Relaxed structures: FeCo2S4

In FeCo2S4, one Fe atom in 4 was replaced by Cr or Cu. All runs used one cell of 28 atoms, in which the atoms and the lattice relaxed.

FeCo2S4 (I41/amd), relaxed in r2SCAN (our DFT code):
{"group": "I4_1/amd", "origin": 2, "cell": {"a": 6.553, "c": 9.276}, "sites": [["Co", "8d", 0, 0, 0.5], ["Fe", "4a", 0, 0.25, 0.875], ["S", "16h", 0, 0.0134, 0.2571]]}

FeCo2S4 (I41/amd), relaxed in PBEsol (our DFT code):
{"group": "I4_1/amd", "origin": 2, "cell": {"a": 6.472, "c": 9.149}, "sites": [["Co", "8d", 0, 0, 0.5], ["Fe", "4a", 0, 0.25, 0.875], ["S", "16h", 0, 0.0122, 0.256]]}

FeCo2S4 (I41/amd), relaxed in SOGGA (VASP):
{"group": "I4_1/amd", "origin": 2, "cell": {"a": 6.448, "c": 9.113}, "sites": [["Co", "8d", 0, 0, 0.5], ["Fe", "4a", 0, 0.25, 0.875], ["S", "16h", 0, 0.0127, 0.2562]]}

FeCo2S4 (I41/amd), relaxed in AM05 (SIESTA):
{"group": "I4_1/amd", "origin": 2, "cell": {"a": 6.472, "c": 9.151}, "sites": [["Co", "8d", 0, 0, 0.5], ["Fe", "4a", 0, 0.25, 0.875], ["S", "16h", 0, 0.0122, 0.2561]]}

Cr substituting for Fe in FeCo2S4 (I41/amd), 1 in 4, relaxed in r2SCAN (our DFT code):
{"group": "P-4m2", "cell": {"a": 6.577, "c": 9.301}, "sites": [["Co", "4j", 0, 0.2499, 0.3775], ["Co", "4k", 0.2535, 0.5, 0.126], ["Cr", "1a", 0, 0, 0], ["Fe", "1c", 0.5, 0.5, 0.5], ["Fe", "2g", 0, 0.5, 0.7505], ["S", "4j", 0, 0.2368, 0.6182], ["S", "4j", 0, 0.2669, 0.1343], ["S", "4k", 0.2366, 0.5, 0.3696], ["S", "4k", 0.2639, 0.5, 0.882]]}

Cr substituting for Fe in FeCo2S4 (I41/amd), 1 in 4, relaxed in PBEsol (our DFT code):
{"group": "P-4m2", "cell": {"a": 6.496, "c": 9.192}, "sites": [["Co", "4j", 0, 0.2488, 0.3789], ["Co", "4k", 0.2546, 0.5, 0.1259], ["Cr", "1a", 0, 0, 0], ["Fe", "1c", 0.5, 0.5, 0.5], ["Fe", "2g", 0, 0.5, 0.7518], ["S", "4j", 0, 0.2387, 0.6193], ["S", "4j", 0, 0.2668, 0.135], ["S", "4k", 0.2374, 0.5, 0.3701], ["S", "4k", 0.2632, 0.5, 0.8817]]}

Cr substituting for Fe in FeCo2S4 (I41/amd), 1 in 4, relaxed in SOGGA (VASP):
{"group": "P-4m2", "cell": {"a": 6.469, "c": 9.154}, "sites": [["Co", "4j", 0, 0.2488, 0.3788], ["Co", "4k", 0.2544, 0.5, 0.1259], ["Cr", "1a", 0, 0, 0], ["Fe", "1c", 0.5, 0.5, 0.5], ["Fe", "2g", 0, 0.5, 0.7518], ["S", "4j", 0, 0.2383, 0.6192], ["S", "4j", 0, 0.267, 0.1351], ["S", "4k", 0.2368, 0.5, 0.3698], ["S", "4k", 0.2637, 0.5, 0.882]]}

Cr substituting for Fe in FeCo2S4 (I41/amd), 1 in 4, relaxed in AM05 (SIESTA):
{"group": "P-4m2", "cell": {"a": 6.494, "c": 9.191}, "sites": [["Co", "4j", 0, 0.2486, 0.3789], ["Co", "4k", 0.2548, 0.5, 0.1257], ["Cr", "1a", 0, 0, 0], ["Fe", "1c", 0.5, 0.5, 0.5], ["Fe", "2g", 0, 0.5, 0.7516], ["S", "4j", 0, 0.2387, 0.6195], ["S", "4j", 0, 0.2667, 0.1349], ["S", "4k", 0.2374, 0.5, 0.3699], ["S", "4k", 0.263, 0.5, 0.8818]]}

Cu substituting for Fe in FeCo2S4 (I41/amd), 1 in 4, relaxed in r2SCAN (our DFT code):
{"group": "P-4m2", "cell": {"a": 6.584, "c": 9.333}, "sites": [["Co", "4j", 0, 0.2518, 0.3756], ["Co", "4k", 0.2489, 0.5, 0.1271], ["Cu", "1a", 0, 0, 0], ["Fe", "1c", 0.5, 0.5, 0.5], ["Fe", "2g", 0, 0.5, 0.7499], ["S", "4j", 0, 0.2358, 0.6183], ["S", "4j", 0, 0.2751, 0.1396], ["S", "4k", 0.2375, 0.5, 0.3696], ["S", "4k", 0.2631, 0.5, 0.8834]]}

Cu substituting for Fe in FeCo2S4 (I41/amd), 1 in 4, relaxed in PBEsol (our DFT code):
{"group": "P-4m2", "cell": {"a": 6.493, "c": 9.208}, "sites": [["Co", "4j", 0, 0.2455, 0.3778], ["Co", "4k", 0.2552, 0.5, 0.1225], ["Cu", "1a", 0, 0, 0], ["Fe", "1c", 0.5, 0.5, 0.5], ["Fe", "2g", 0, 0.5, 0.7504], ["S", "4j", 0, 0.2393, 0.6199], ["S", "4j", 0, 0.2763, 0.14], ["S", "4k", 0.2384, 0.5, 0.3695], ["S", "4k", 0.2594, 0.5, 0.881]]}

Cu substituting for Fe in FeCo2S4 (I41/amd), 1 in 4, relaxed in SOGGA (VASP):
{"group": "P-4m2", "cell": {"a": 6.465, "c": 9.173}, "sites": [["Co", "4j", 0, 0.245, 0.3779], ["Co", "4k", 0.2564, 0.5, 0.1215], ["Cu", "1a", 0, 0, 0], ["Fe", "1c", 0.5, 0.5, 0.5], ["Fe", "2g", 0, 0.5, 0.7502], ["S", "4j", 0, 0.2391, 0.6195], ["S", "4j", 0, 0.2767, 0.1399], ["S", "4k", 0.2381, 0.5, 0.3687], ["S", "4k", 0.2589, 0.5, 0.8806]]}

Cu substituting for Fe in FeCo2S4 (I41/amd), 1 in 4, relaxed in AM05 (SIESTA):
{"group": "P-4m2", "cell": {"a": 6.494, "c": 9.21}, "sites": [["Co", "4j", 0, 0.2444, 0.3786], ["Co", "4k", 0.2564, 0.5, 0.122], ["Cu", "1a", 0, 0, 0], ["Fe", "1c", 0.5, 0.5, 0.5], ["Fe", "2g", 0, 0.5, 0.7509], ["S", "4j", 0, 0.2398, 0.6203], ["S", "4j", 0, 0.277, 0.1406], ["S", "4k", 0.2379, 0.5, 0.3697], ["S", "4k", 0.2591, 0.5, 0.8809]]}
